Relaxed structures: MgSnO3

In MgSnO3, a fraction x of the Mg atoms was replaced by Cd. Every composition used one cell of 10 atoms with 2 of these sites, and the atoms and the lattice relaxed.

MgCdSn2O6 (R3), relaxed in PBEsol (VASP):
{"group": "R3", "cell": {"a": 5.399, "c": 14.318}, "sites": [["Cd", "3a", 0, 0, 0.3772], ["Mg", "3a", 0, 0, 0.6017], ["O", "9b", 0.0223, 0.6761, 0.1725], ["O", "9b", 0.0698, 0.3647, 0.6674], ["Sn", "3a", 0, 0, 0.104], ["Sn", "3a", 0, 0, 0.8975]]}
